Relaxed structures from a DFT study of interstitial Ta in Al2O3 (R-3c)

They can include metastable forms and reference structures, such as a clean host or a free molecule. Learned potentials proposed many of the starting structures, and made any amorphous part.

A periodic cell (Al32O48Ta, charge +5), relaxed in r2SCAN:
81
Lattice="-4.7595 -8.2436 0 -9.5189 0 0 -4.7595 -2.7479 -8.6638" pbc="T T T"
Al -9.52 -8.167 -8.422
Ta -14.262 -8.043 -8.354
Al -11.958 -4.111 -8.392
Al -7.095 -4.11 -8.392
O -13.486 -9.695 -7.58
O -8.575 -9.564 -7.588
O -15.989 -8.305 -7.583
O -11.223 -8.309 -7.601
O -8.796 -6.658 -7.586
O -6.175 -5.467 -7.6
O -10.947 -5.411 -7.592
O -13.578 -4.148 -7.583
O -8.809 -4.032 -7.581
O -11.052 -2.63 -7.602
O -6.449 -2.568 -7.603
O -13.45 -6.583 -7.549
Al -11.817 -6.786 -6.686
Al -7.178 -6.74 -6.697
Al -4.772 -2.674 -6.744
Al -9.546 -2.714 -6.341
Al -16.712 -9.557 -6.194
Al -11.857 -9.565 -6.209
Al -14.279 -5.372 -6.176
Al -9.53 -5.434 -6.238
O -10.222 -9.67 -5.46
O -12.661 -8.083 -5.471
O -7.855 -8.032 -5.462
O -15.063 -9.652 -5.357
O -15.197 -6.8 -5.446
O -10.446 -6.804 -5.441
O -12.617 -5.542 -5.408
O -7.872 -5.496 -5.44
O -5.506 -3.912 -5.416
O -12.81 -2.713 -5.438
O -10.238 -3.992 -5.315
O -8.054 -2.639 -5.335
Al -9.507 -8.177 -4.754
Al -14.287 -8.159 -4.563
Al -11.918 -4.065 -4.553
Al -7.128 -4.043 -4.562
Al -11.925 -6.794 -4.093
Al -7.116 -6.79 -4.101
Al -4.76 -2.693 -4.103
Al -9.529 -2.673 -3.91
O -11.004 -8.205 -3.33
O -13.554 -6.918 -3.259
O -8.807 -6.891 -3.338
O -6.421 -5.305 -3.257
O -3.993 -1.194 -3.339
O -6.247 -8.157 -3.231
O -11.18 -5.343 -3.208
O -3.844 -4.052 -3.248
O -8.57 -4.035 -3.204
O -11.182 -2.813 -3.201
O -6.392 -2.766 -3.223
O -8.82 -1.175 -3.215
Al -9.503 -5.42 -2.562
Al -4.766 -5.43 -2.436
Al -7.17 -1.3 -2.438
Al -2.383 -1.32 -2.44
Al -9.522 -8.19 -2.312
Al -14.28 -8.155 -1.957
Al -11.955 -4.042 -1.946
Al -7.106 -4.033 -1.949
O -12.62 -8.334 -1.079
O -8.021 -8.222 -1.061
O -10.266 -6.845 -1.055
O -5.436 -6.691 -1.095
O -8.058 -5.485 -1.106
O -12.818 -5.403 -1.072
O -5.503 -4.194 -1.083
O -10.236 -4.143 -1.103
O -7.86 -2.565 -1.068
O -3.119 -2.537 -1.059
O -10.502 -1.243 -1.091
O -5.575 -1.238 -1.075
Al -12.044 -6.825 -0.297
Al -7 -6.823 -0.286
Al -4.765 -2.775 -0.269
Al -9.528 -2.515 -0.278
Al -9.542 -8.24 -0.003

A periodic cell (Al32O48Ta, charge +4, atomic moments summing to 0.8 μB), relaxed in r2SCAN:
81
Lattice="-4.7595 -8.2436 0 -9.5189 0 0 -4.7595 -2.7479 -8.6638" pbc="T T T"
Al -14.294 -8.219 -8.433
Al -11.902 -4.072 -8.437
Al -7.178 -4.072 -8.418
Al -9.535 -8.198 -8.229
O -13.534 -6.714 -7.661
O -6.261 -5.484 -7.653
O -13.589 -4.16 -7.658
O -13.372 -9.572 -7.576
O -11.025 -5.436 -7.559
O -8.809 -4.2 -7.589
O -11.18 -2.591 -7.6
O -8.579 -9.564 -7.54
O -15.916 -8.291 -7.544
O -11.198 -8.333 -7.54
O -8.827 -6.697 -7.537
O -6.428 -2.627 -7.535
Al -11.917 -6.845 -6.767
Al -7.179 -6.824 -6.756
Al -9.533 -2.709 -6.766
Al -4.755 -2.68 -6.819
Al -14.299 -5.456 -6.629
Al -16.643 -9.566 -6.278
Al -11.952 -9.569 -6.26
Al -9.532 -5.438 -6.278
O -10.265 -9.644 -5.457
O -12.794 -2.771 -5.475
O -15.038 -9.72 -5.413
O -12.655 -8.064 -5.39
O -7.866 -8.079 -5.406
O -15.104 -6.762 -5.398
O -10.511 -6.776 -5.422
O -7.866 -5.594 -5.402
O -12.794 -5.515 -5.391
O -5.504 -4.131 -5.37
O -10.218 -3.974 -5.426
O -8.086 -2.69 -5.413
Al -14.296 -8.304 -4.592
Al -9.548 -8.079 -4.617
Al -11.797 -4.097 -4.622
Al -7.279 -4.077 -4.596
Al -4.788 -5.521 -4.313
Al -11.861 -6.89 -4.058
Al -7.223 -6.884 -4.054
Al -9.54 -2.713 -4.091
Ta -4.706 -2.579 -3.975
O -10.956 -8.247 -3.262
O -6.2 -8.189 -3.258
O -8.841 -6.915 -3.254
O -13.579 -6.847 -3.251
O -11.216 -5.353 -3.268
O -6.309 -5.43 -3.255
O -8.62 -4.111 -3.254
O -11.247 -2.851 -3.269
O -3.956 -4.32 -3.187
O -6.542 -2.885 -3.235
O -8.819 -1.206 -3.249
O -3.915 -1.063 -3.224
Al -9.553 -5.455 -2.409
Al -7.182 -1.317 -2.388
Al -2.318 -1.319 -2.357
Al -4.796 -5.494 -1.999
Al -14.295 -8.217 -1.905
Al -9.529 -8.154 -1.861
Al -11.898 -4.117 -1.886
Al -7.201 -4.079 -1.873
O -12.639 -8.287 -1.11
O -7.869 -8.316 -1.063
O -10.277 -6.697 -1.08
O -8.064 -5.481 -1.101
O -10.253 -4.208 -1.122
O -7.886 -2.571 -1.108
O -3.161 -2.619 -1.137
O -10.465 -1.34 -1.11
O -5.686 -1.346 -1.124
O -5.49 -6.776 -0.98
O -12.826 -5.437 -0.979
O -5.558 -4.2 -1.003
Al -9.537 -2.716 -0.408
Al -11.899 -6.834 -0.22
Al -7.17 -6.839 -0.211
Al -4.785 -2.697 -0.228

A periodic cell (Al32O48Ta, charge +3), relaxed in r2SCAN:
81
Lattice="-4.7595 -8.2436 0 -9.5189 0 0 -4.7595 -2.7479 -8.6638" pbc="T T T"
Al -14.207 -8.2 -8.491
Al -9.604 -8.218 -8.49
Al -11.89 -4.223 -8.488
Al -7.141 -4.131 -8.336
O -13.401 -9.625 -7.595
O -8.957 -9.64 -7.581
O -11.221 -8.366 -7.622
O -15.759 -8.046 -7.577
O -8.774 -6.808 -7.593
O -13.523 -6.726 -7.623
O -10.952 -5.552 -7.622
O -6.181 -5.443 -7.57
O -8.757 -4.309 -7.57
O -13.526 -4.208 -7.593
O -10.984 -2.954 -7.575
O -6.486 -2.643 -7.57
Ta -16.659 -9.63 -7.037
Al -11.898 -6.881 -6.792
Al -7.132 -6.738 -6.734
Al -9.402 -2.837 -6.732
Al -4.887 -2.822 -6.733
Al -11.904 -9.604 -6.28
Al -14.253 -5.515 -6.283
Al -9.539 -5.522 -6.279
O -10.276 -9.76 -5.374
O -15.026 -9.712 -5.422
O -7.886 -8.173 -5.416
O -12.613 -8.133 -5.448
O -10.459 -6.871 -5.445
O -15.205 -6.844 -5.373
O -12.626 -5.639 -5.446
O -7.876 -5.616 -5.425
O -10.217 -4.037 -5.37
O -5.487 -4.034 -5.427
O -12.79 -2.76 -5.419
O -8.055 -2.752 -5.425
Al -14.21 -8.207 -4.625
Al -9.595 -8.218 -4.623
Al -11.896 -4.215 -4.625
Al -7.137 -4.131 -4.586
Al -16.66 -9.628 -4.506
Al -11.899 -6.881 -4.146
Al -7.148 -6.805 -4.096
Al -9.446 -2.792 -4.095
Al -4.816 -2.807 -4.099
O -6.326 -8.352 -3.343
O -10.961 -8.252 -3.27
O -13.556 -7.009 -3.27
O -8.787 -7.009 -3.293
O -11.181 -5.38 -3.271
O -6.418 -5.376 -3.269
O -8.576 -4.139 -3.269
O -3.822 -4.122 -3.292
O -6.421 -2.886 -3.27
O -11.196 -2.725 -3.344
O -8.808 -1.267 -3.295
O -3.895 -1.319 -3.339
Al -9.497 -5.49 -2.463
Al -4.786 -5.496 -2.464
Al -7.136 -1.415 -2.463
Al -2.382 -1.39 -2.144
Al -14.279 -8.275 -1.959
Al -9.503 -8.247 -1.96
Al -11.918 -4.128 -1.956
Al -7.14 -4.132 -1.931
O -12.628 -8.436 -1.18
O -5.532 -6.794 -1.171
O -10.19 -6.737 -1.182
O -12.881 -5.477 -1.179
O -10.249 -4.199 -1.168
O -5.641 -1.41 -1.17
O -7.897 -8.377 -1.067
O -8.057 -5.508 -1.117
O -5.491 -4.242 -1.117
O -7.872 -2.652 -1.115
O -3.089 -2.672 -1.066
O -10.434 -1.358 -1.068
Al -11.899 -6.884 -0.82
Al -7.151 -6.881 -0.258
Al -9.514 -2.751 -0.255
Al -4.757 -2.77 -0.257

A periodic cell (Al32O48Ta, charge -3), relaxed in r2SCAN:
81
Lattice="-4.7595 -8.2436 0 -9.5189 0 0 -4.7595 -2.7479 -8.6638" pbc="T T T"
Al -9.569 -8.266 -8.576
O -9.828 -10.162 -8.477
Al -11.605 -9.763 -8.515
Al -14.16 -8.246 -8.468
Al -7.163 -4.19 -8.42
Al -11.879 -4.084 -8.415
O -13.3 -9.592 -7.566
O -15.739 -8.297 -7.595
O -13.5 -6.719 -7.62
O -8.799 -6.739 -7.616
O -10.979 -5.466 -7.561
O -6.196 -5.514 -7.577
O -13.524 -4.201 -7.56
O -8.814 -4.248 -7.579
O -11.076 -2.648 -7.57
O -8.242 -9.426 -7.366
O -11.126 -8.323 -7.449
O -6.66 -2.851 -7.273
Al -7.135 -6.913 -6.911
Al -4.687 -2.604 -6.848
Al -11.894 -6.842 -6.739
Al -9.471 -2.731 -6.73
Al -9.505 -5.48 -6.279
Al -14.251 -5.426 -6.266
Al -16.553 -9.585 -6.127
Al -11.918 -9.604 -6.105
O -7.887 -8.024 -5.496
O -15.119 -6.848 -5.486
O -12.572 -5.552 -5.484
O -7.838 -5.538 -5.461
O -14.92 -9.724 -5.434
O -10.207 -9.703 -5.439
O -12.608 -8.105 -5.412
O -10.397 -6.839 -5.407
O -10.237 -4.005 -5.42
O -5.446 -3.979 -5.383
O -12.771 -2.72 -5.372
O -8.104 -2.704 -5.347
Al -9.481 -8.237 -4.568
Al -11.884 -4.108 -4.568
Al -7.15 -4.035 -4.581
Al -14.249 -8.188 -4.395
Al -7.038 -6.849 -4.417
Al -11.798 -6.837 -4.148
Al -4.761 -2.755 -4.098
Al -9.535 -2.69 -4.073
O -6.422 -8.502 -3.61
O -13.369 -6.884 -3.444
O -10.977 -8.221 -3.262
O -8.886 -6.959 -3.253
O -11.152 -5.358 -3.27
O -6.392 -5.033 -3.296
O -8.633 -4.05 -3.288
O -6.433 -2.683 -3.275
O -4.06 -1.266 -3.273
O -3.831 -4.133 -3.245
O -11.176 -2.889 -3.246
O -8.813 -1.236 -3.242
Al -4.78 -5.66 -2.55
Al -9.537 -5.394 -2.421
Al -2.364 -1.403 -2.42
Al -7.219 -1.269 -2.398
Ta -6.963 -6.845 -2.116
Al -9.576 -8.249 -1.928
Al -11.952 -4.152 -1.928
Al -7.071 -3.984 -1.926
Al -14.415 -8.082 -1.421
O -8.157 -5.266 -1.168
O -7.984 -8.552 -1.098
O -10.215 -6.742 -1.072
O -12.791 -5.522 -1.051
O -10.303 -4.206 -1.099
O -3.122 -2.698 -1.07
O -7.884 -2.559 -1.082
O -5.711 -1.34 -1.069
O -12.573 -8.301 -1.044
O -5.502 -4.06 -1.043
O -10.47 -1.484 -1.029
Al -9.508 -2.782 -0.244
Al -4.765 -2.7 -0.234
Al -11.823 -6.818 -0.135

A periodic cell (Al32O48Ta, charge +5), relaxed in r2SCAN:
81
Lattice="-4.7595 -8.2436 0 -9.5189 0 0 -4.7595 -2.7479 -8.6638" pbc="T T T"
Al -14.292 -8.222 -8.43
Al -11.89 -4.074 -8.427
Al -7.18 -4.083 -8.418
Al -9.54 -8.199 -8.23
O -13.523 -6.723 -7.664
O -6.258 -5.491 -7.654
O -13.582 -4.173 -7.664
O -13.375 -9.58 -7.575
O -11.022 -5.44 -7.558
O -8.807 -4.203 -7.586
O -11.193 -2.591 -7.582
O -8.586 -9.566 -7.529
O -15.922 -8.294 -7.548
O -11.195 -8.343 -7.527
O -8.831 -6.702 -7.541
O -6.435 -2.63 -7.538
Al -4.762 -2.703 -6.882
Al -11.911 -6.849 -6.767
Al -7.183 -6.829 -6.764
Al -9.538 -2.715 -6.765
Al -14.295 -5.476 -6.639
Al -16.64 -9.561 -6.278
Al -11.967 -9.572 -6.272
Al -9.534 -5.442 -6.284
O -15.039 -9.726 -5.41
O -10.248 -9.674 -5.427
O -12.651 -8.067 -5.386
O -7.872 -8.094 -5.395
O -15.106 -6.768 -5.399
O -10.514 -6.773 -5.417
O -7.873 -5.616 -5.405
O -12.796 -5.508 -5.387
O -5.522 -4.133 -5.383
O -10.206 -3.975 -5.422
O -12.829 -2.772 -5.431
O -8.073 -2.687 -5.401
Al -14.297 -8.308 -4.596
Al -9.541 -8.046 -4.606
Al -11.77 -4.112 -4.617
Al -7.298 -4.105 -4.622
Al -4.796 -5.525 -4.327
Al -11.868 -6.889 -4.056
Al -7.217 -6.892 -4.055
Al -9.531 -2.703 -4.085
Ta -4.756 -2.583 -4.019
O -10.949 -8.247 -3.263
O -6.201 -8.19 -3.255
O -6.308 -5.411 -3.264
O -11.224 -5.347 -3.264
O -11.238 -2.849 -3.267
O -8.834 -6.928 -3.244
O -13.583 -6.816 -3.245
O -3.983 -4.231 -3.242
O -8.59 -4.102 -3.249
O -6.481 -2.84 -3.248
O -8.81 -1.194 -3.245
O -3.945 -1.118 -3.214
Al -9.546 -5.457 -2.405
Al -7.19 -1.279 -2.359
Al -2.311 -1.323 -2.35
Al -4.801 -5.494 -2.007
Al -14.303 -8.214 -1.9
Al -11.873 -4.103 -1.87
Al -7.207 -4.09 -1.857
Al -9.532 -8.149 -1.839
O -12.645 -8.276 -1.102
O -7.868 -8.324 -1.07
O -10.281 -6.694 -1.077
O -8.063 -5.49 -1.1
O -10.235 -4.208 -1.124
O -7.872 -2.567 -1.123
O -3.16 -2.62 -1.137
O -10.461 -1.34 -1.104
O -5.689 -1.337 -1.11
O -5.491 -6.77 -0.978
O -12.831 -5.423 -0.997
O -5.557 -4.192 -1.02
Al -9.524 -2.715 -0.413
Al -11.902 -6.824 -0.22
Al -7.174 -6.845 -0.216
Al -4.783 -2.696 -0.223

A periodic cell (Al32O48Ta, charge +2, atomic moments summing to 0.8 μB), relaxed in r2SCAN:
81
Lattice="-4.7595 -8.2436 0 -9.5189 0 0 -4.7595 -2.7479 -8.6638" pbc="T T T"
Al -14.225 -8.21 -8.464
Al -9.582 -8.237 -8.481
Al -11.891 -4.223 -8.477
Al -7.145 -4.129 -8.339
O -9.004 -9.693 -7.654
O -13.387 -9.624 -7.598
O -11.219 -8.366 -7.625
O -15.73 -7.981 -7.579
O -8.78 -6.8 -7.597
O -13.511 -6.719 -7.625
O -10.953 -5.567 -7.627
O -6.18 -5.427 -7.57
O -8.758 -4.31 -7.576
O -13.532 -4.224 -7.593
O -10.978 -2.994 -7.613
O -6.497 -2.649 -7.571
Ta -16.676 -9.619 -6.974
Al -11.896 -6.886 -6.792
Al -7.131 -6.747 -6.752
Al -9.435 -2.823 -6.76
Al -4.88 -2.817 -6.745
Al -11.903 -9.612 -6.286
Al -14.258 -5.516 -6.284
Al -9.538 -5.513 -6.286
O -10.272 -9.756 -5.376
O -14.979 -9.709 -5.402
O -12.604 -8.136 -5.446
O -7.887 -8.12 -5.391
O -10.454 -6.867 -5.445
O -15.193 -6.832 -5.357
O -12.627 -5.645 -5.444
O -7.877 -5.605 -5.434
O -10.22 -4.037 -5.371
O -5.494 -4.032 -5.43
O -12.817 -2.803 -5.39
O -8.056 -2.757 -5.434
Al -14.206 -8.205 -4.623
Al -9.588 -8.215 -4.622
Al -11.895 -4.22 -4.624
Al -7.143 -4.13 -4.591
Al -16.66 -9.636 -4.526
Al -11.895 -6.881 -4.139
Al -7.152 -6.805 -4.106
Al -9.445 -2.779 -4.11
Al -4.814 -2.813 -4.106
O -6.326 -8.356 -3.346
O -10.954 -8.253 -3.276
O -13.553 -7.011 -3.274
O -8.788 -6.999 -3.282
O -11.181 -5.378 -3.273
O -6.424 -5.372 -3.272
O -8.579 -4.132 -3.271
O -3.831 -4.131 -3.28
O -6.422 -2.885 -3.275
O -11.199 -2.724 -3.346
O -8.796 -1.268 -3.283
O -3.89 -1.317 -3.347
Al -4.791 -5.507 -2.457
Al -7.127 -1.41 -2.455
Al -9.502 -5.484 -2.45
Al -2.377 -1.385 -2.15
Al -14.263 -8.272 -1.954
Al -9.512 -8.237 -1.954
Al -11.922 -4.138 -1.954
Al -7.14 -4.133 -1.933
O -12.613 -8.425 -1.178
O -5.555 -6.799 -1.203
O -10.2 -6.731 -1.178
O -12.88 -5.491 -1.179
O -10.248 -4.186 -1.184
O -5.63 -1.426 -1.193
O -7.9 -8.376 -1.071
O -8.064 -5.5 -1.112
O -5.491 -4.251 -1.117
O -7.868 -2.651 -1.117
O -3.088 -2.672 -1.071
O -10.43 -1.355 -1.071
Al -11.892 -6.879 -0.704
Al -7.152 -6.875 -0.26
Al -9.513 -2.753 -0.254
Al -4.76 -2.776 -0.258

A periodic cell (Al76O114Ta, charge +3), relaxed in r2SCAN:
191
Lattice="7.1392 9.6176 4.3319 11.8987 -1.3739 -4.3319 -4.7595 10.9915 -4.3319" pbc="T T T"
O 7.871 8.133 -7.556
O 5.48 9.732 -7.599
O 8.061 11.006 -7.603
Al 7.111 9.648 -6.775
Al 7.082 6.853 -6.276
Al 4.744 10.994 -6.262
Al 9.534 11.048 -6.277
O 8.757 6.688 -5.484
O 11.245 8.362 -5.484
O 8.552 9.679 -5.484
O 8.781 4.209 -5.42
O 6.201 5.494 -5.415
O 10.978 5.466 -5.442
O 4.019 6.756 -5.43
O 1.65 8.362 -5.432
O 6.384 8.367 -5.442
O 3.834 9.615 -5.425
O 1.671 10.881 -5.415
O 6.394 10.899 -5.42
O 11.193 10.896 -5.442
O 4.03 12.474 -5.416
O 8.796 12.49 -5.415
O 6.216 13.737 -5.404
O 10.98 13.749 -5.43
O 8.801 15.007 -5.417
Al 9.518 8.243 -5.163
Al 7.122 4.123 -4.578
Al 11.92 4.103 -4.583
Al 0.024 8.238 -4.572
Al 4.732 8.233 -4.583
Al 2.387 12.365 -4.571
Al 7.149 12.378 -4.578
Al 11.903 12.393 -4.583
Al 9.553 16.476 -4.573
Al 11.89 1.38 -4.096
Al 9.528 5.389 -4.135
Al 4.733 5.48 -4.11
Al 2.389 9.621 -4.096
Al 7.042 9.66 -4.135
Al 11.984 9.679 -4.135
Al 4.759 13.715 -4.091
Al 9.518 13.768 -4.11
Al 11.895 17.868 -4.099
Al -2.38 9.617 -3.999
O 8.054 0.004 -3.254
O 12.64 2.84 -3.252
O 5.681 4.121 -3.251
O 10.459 4.069 -3.254
O 3.096 5.375 -3.26
O 0.727 6.975 -3.265
O 3.278 8.241 -3.252
O 0.741 9.497 -3.271
O 5.433 9.515 -3.254
O 12.662 11.145 -3.254
O 0.929 12.369 -3.267
O -1.646 13.628 -3.265
O 3.115 13.63 -3.254
O 7.868 13.627 -3.251
O 12.637 13.647 -3.252
O 10.246 15.239 -3.26
O 14.993 15.217 -3.271
O 12.817 16.491 -3.265
O 10.247 17.757 -3.265
O 10.244 1.253 -3.249
O 7.868 2.861 -3.248
O 12.685 5.327 -3.247
O 7.875 5.402 -3.244
O 10.43 6.672 -3.203
O 5.409 6.958 -3.247
O -1.461 8.245 -3.225
O 7.702 8.238 -3.203
O 12.8 8.24 -3.244
O 10.423 9.818 -3.203
O -1.652 11.099 -3.225
O 3.102 11.11 -3.25
O 7.88 11.086 -3.244
O 5.683 12.363 -3.248
O 10.46 12.444 -3.247
O 5.489 15.252 -3.249
O 8.073 16.487 -3.238
Ta 9.518 8.243 -2.669
Al 9.525 2.725 -2.409
Al 4.751 2.753 -2.405
Al 14.289 2.759 -2.42
Al -2.393 6.829 -2.444
Al 6.981 6.793 -2.391
Al 12.042 6.771 -2.391
Al 2.383 6.853 -2.42
Al 0.04 10.999 -2.444
Al 4.736 10.996 -2.409
Al 14.294 11.008 -2.409
Al 9.532 11.165 -2.391
Al 2.37 15.099 -2.407
Al 7.148 15.116 -2.406
Al 11.882 15.116 -2.42
Al 9.535 19.233 -2.408
Al 4.817 -0.002 -1.898
Al 2.373 4.116 -1.93
Al 7.142 4.082 -1.937
Al 11.911 4.084 -1.929
Al 0.041 8.202 -1.945
Al 4.72 8.25 -1.929
Al 14.31 8.265 -1.937
Al 16.662 12.35 -1.93
Al 2.389 12.376 -1.93
Al 7.103 12.381 -1.937
Al 11.924 12.395 -1.929
Al 4.729 16.436 -1.897
Al 0.006 16.484 -1.93
Al 9.517 16.493 -1.93
O 4.009 1.451 -1.11
O 1.451 2.742 -1.1
O 6.208 2.73 -1.096
O -0.726 4.008 -1.093
O 4.027 3.993 -1.089
O 8.79 3.991 -1.095
O 1.657 5.598 -1.098
O 6.409 5.578 -1.077
O 15.944 5.612 -1.089
O 3.836 6.856 -1.086
O 8.635 6.851 -1.06
O 13.381 6.883 -1.077
O 1.659 8.119 -1.083
O 15.948 8.133 -1.096
O 11.166 8.174 -1.061
O 4.029 9.729 -1.072
O 8.754 9.703 -1.061
O 13.566 9.738 -1.095
O 1.482 10.995 -1.089
O 6.2 11 -1.095
O 15.737 10.992 -1.084
O 4.028 12.254 -1.084
O 8.765 12.268 -1.077
O 13.55 12.253 -1.072
O 1.65 13.854 -1.093
O 6.399 13.865 -1.096
O 11.159 13.857 -1.085
O 3.828 15.094 -1.083
O 8.584 15.122 -1.09
O 1.657 16.372 -1.099
O 6.392 16.41 -1.111
O 11.222 5.592 -1.03
O 6.37 8.092 -1.03
O 10.962 11.044 -1.03
O 4.045 17.95 -1.047
O 6.228 19.258 -1.048
Al 9.544 5.401 -0.259
Al 7.044 9.642 -0.26
Al 11.968 9.686 -0.26
Al 2.371 1.396 -0.24
Al 4.733 5.47 -0.241
Al 9.519 8.243 -0.172
Al 2.386 9.602 -0.247
Al 16.653 9.623 -0.24
Al 4.756 13.731 -0.239
Al 9.51 13.773 -0.241
Al 2.363 17.842 -0.24
Al 4.767 2.746 0.233
Al 2.404 6.854 0.222
Al 4.739 11.002 0.241
Al 14.298 11.003 0.241
Al 2.378 15.102 0.237
Al 7.134 15.106 0.233
Al 7.08 6.803 0.257
Al 11.985 6.851 0.257
Al 9.491 11.074 0.257
O 10.229 6.911 1.002
O 8.009 8.293 1.003
O 10.317 9.524 1.003
O 5.495 4.228 1.068
O 3.314 5.489 1.072
O 8.083 5.493 1.085
O 5.483 6.746 1.093
O 3.108 8.354 1.081
O 12.617 8.375 1.084
O 5.704 9.602 1.082
O 3.105 10.878 1.084
O 7.854 10.86 1.085
O 12.602 10.866 1.083
O 5.487 12.468 1.077
O 10.24 12.486 1.094
O 3.311 13.74 1.083
O 8.054 13.734 1.068
O 5.488 14.992 1.064
Al 4.757 8.233 1.926
Al 7.131 12.379 1.924
Al 9.518 8.242 2.202
Al 7.11 9.667 2.434
O 6.256 8.24 3.221
O 6.398 11.119 3.249
O 8.764 9.502 3.285

A periodic cell (Al76O114Ta, charge +1, atomic moments summing to 1.5 μB), relaxed in r2SCAN:
191
Lattice="7.1392 9.6176 4.3319 11.8987 -1.3739 -4.3319 -4.7595 10.9915 -4.3319" pbc="T T T"
O 7.869 8.129 -7.585
O 5.488 9.657 -7.576
O 8.101 10.962 -7.581
Al 7.149 9.607 -6.738
Al 7.129 6.879 -6.258
Al 4.765 10.94 -6.256
Al 9.53 10.994 -6.26
O 8.671 4.406 -5.415
O 6.178 5.524 -5.415
O 10.973 5.516 -5.442
O 4.016 6.766 -5.409
O 8.79 6.829 -5.42
O 1.649 8.353 -5.413
O 6.41 8.357 -5.41
O 11.174 8.366 -5.419
O 3.835 9.605 -5.404
O 8.596 9.635 -5.416
O 1.649 10.877 -5.416
O 6.411 10.877 -5.405
O 11.172 10.881 -5.421
O 4.042 12.441 -5.356
O 8.795 12.477 -5.415
O 10.979 13.738 -5.413
O 6.244 13.768 -5.354
O 8.803 15.006 -5.403
Al 7.023 4.151 -4.573
Al 11.983 4.207 -4.572
Al 0 8.248 -4.577
Al 4.759 8.242 -4.567
Al 9.524 8.293 -4.575
Al 2.358 12.352 -4.561
Al 7.162 12.353 -4.56
Al 11.894 12.363 -4.577
Al 9.521 16.488 -4.567
Ta 9.517 2.747 -4.326
Al 12.016 1.344 -4.091
Al 4.718 5.526 -4.089
Al 9.487 5.611 -4.091
Al -2.38 9.618 -4.097
Al 2.379 9.613 -4.088
Al 7.136 9.614 -4.091
Al 11.897 9.616 -4.098
Al 9.523 13.742 -4.087
Al 11.893 17.811 -4.089
Al 4.759 13.739 -3.916
O 10.369 1.084 -3.252
O 7.654 2.846 -3.254
O 10.535 4.314 -3.25
O 12.823 8.246 -3.254
O -1.455 8.256 -3.26
O 0.731 9.508 -3.252
O 10.247 9.522 -3.255
O -1.636 11.094 -3.255
O 12.614 11.098 -3.261
O 10.438 12.366 -3.251
O 15.006 15.228 -3.259
O 8.065 -0.02 -3.223
O 12.645 2.872 -3.22
O 5.618 4.158 -3.244
O 3.092 5.392 -3.248
O 7.849 5.392 -3.222
O 12.69 5.42 -3.244
O 0.731 6.985 -3.249
O 5.481 6.99 -3.245
O 10.253 7.03 -3.249
O 3.302 8.247 -3.244
O 8.057 8.252 -3.244
O 5.488 9.505 -3.25
O 3.102 11.1 -3.247
O 7.868 11.101 -3.248
O 0.921 12.366 -3.249
O 5.688 12.355 -3.22
O -1.642 13.627 -3.244
O 3.096 13.627 -3.221
O 7.874 13.623 -3.246
O 12.622 13.628 -3.249
O 5.494 15.236 -3.22
O 10.245 15.224 -3.244
O 8.062 16.488 -3.249
O 12.822 16.469 -3.248
O 10.243 17.739 -3.245
Al 4.745 2.744 -2.406
Al 14.298 2.749 -2.397
Al -2.385 6.921 -2.409
Al 2.382 6.88 -2.404
Al 7.128 6.884 -2.397
Al 11.903 6.884 -2.406
Al 0.001 10.99 -2.409
Al 4.753 10.967 -2.409
Al 9.52 10.992 -2.408
Al 14.234 10.961 -2.41
Al 2.362 15.131 -2.409
Al 7.163 15.12 -2.408
Al 11.888 15.11 -2.404
Al 9.512 19.219 -2.397
Al 9.521 2.75 -2.033
Al 4.757 -0.011 -1.928
Al 2.393 4.125 -1.926
Al 7.091 4.144 -1.925
Al 11.943 4.153 -1.923
Al 4.761 8.243 -1.924
Al 14.275 8.23 -1.926
Al 0.007 8.26 -1.935
Al 9.51 8.251 -1.928
Al 7.156 12.348 -1.923
Al 2.356 12.359 -1.924
Al 11.88 12.363 -1.936
Al -0.001 16.486 -1.924
Al 4.766 16.511 -1.923
Al 9.518 16.489 -1.924
O 4.047 1.477 -1.084
O 1.52 2.711 -1.088
O 6.214 2.749 -1.074
O -0.516 4.024 -1.078
O 4.033 4.01 -1.078
O 1.696 5.627 -1.083
O 6.4 5.616 -1.073
O 11.173 5.61 -1.073
O 15.93 5.591 -1.078
O 3.852 6.878 -1.078
O 8.595 6.873 -1.084
O 13.355 6.868 -1.079
O 1.656 8.139 -1.088
O 6.41 8.135 -1.081
O 11.155 8.122 -1.084
O 15.924 8.084 -1.083
O 4.029 9.729 -1.085
O 8.787 9.731 -1.089
O 13.488 9.694 -1.088
O 15.645 10.804 -1.084
O 1.456 10.991 -1.083
O 6.216 10.984 -1.086
O 10.965 10.99 -1.087
O 4.025 12.243 -1.112
O 13.532 12.241 -1.112
O 8.791 12.253 -1.083
O 1.645 13.855 -1.086
O 6.422 13.852 -1.111
O 11.16 13.851 -1.088
O 3.83 15.123 -1.111
O 8.598 15.112 -1.084
O 1.651 16.377 -1.084
O 6.416 16.379 -1.085
O 4.031 17.974 -1.083
O 6.217 19.232 -1.089
O 8.753 4.02 -1.023
Al 4.76 13.739 -0.413
Al 2.421 1.343 -0.244
Al 4.758 5.497 -0.235
Al 9.518 5.522 -0.229
Al 16.691 9.503 -0.241
Al 2.375 9.618 -0.242
Al 7.143 9.615 -0.244
Al 11.853 9.598 -0.243
Al 9.52 13.735 -0.241
Al 2.383 17.864 -0.242
Al 4.758 2.752 0.241
Al 2.426 6.889 0.243
Al 7.135 6.872 0.244
Al 11.903 6.869 0.241
Al 14.194 10.908 0.24
Al 4.76 10.966 0.228
Al 9.52 10.991 0.235
Al 2.356 15.126 0.228
Al 7.161 15.127 0.229
O 5.524 12.469 1.023
O 3.273 13.712 1.022
O 5.476 15.037 1.024
O 5.488 4.234 1.082
O 3.314 5.497 1.087
O 8.062 5.503 1.085
O 5.491 6.756 1.088
O 10.249 6.758 1.084
O 12.623 8.348 1.087
O 3.124 8.365 1.083
O 7.869 8.352 1.08
O 5.683 9.614 1.083
O 10.426 9.609 1.077
O 3.106 10.877 1.073
O 7.878 10.871 1.071
O 12.583 10.86 1.083
O 10.245 12.477 1.078
O 8.064 13.738 1.074
Al 4.768 8.236 1.927
Al 9.517 8.244 1.924
Al 7.185 12.344 1.924
Al 4.754 13.738 2.035
Al 7.15 9.603 2.397
O 6.221 8.235 3.244
O 8.797 9.496 3.245
O 6.43 11.095 3.22
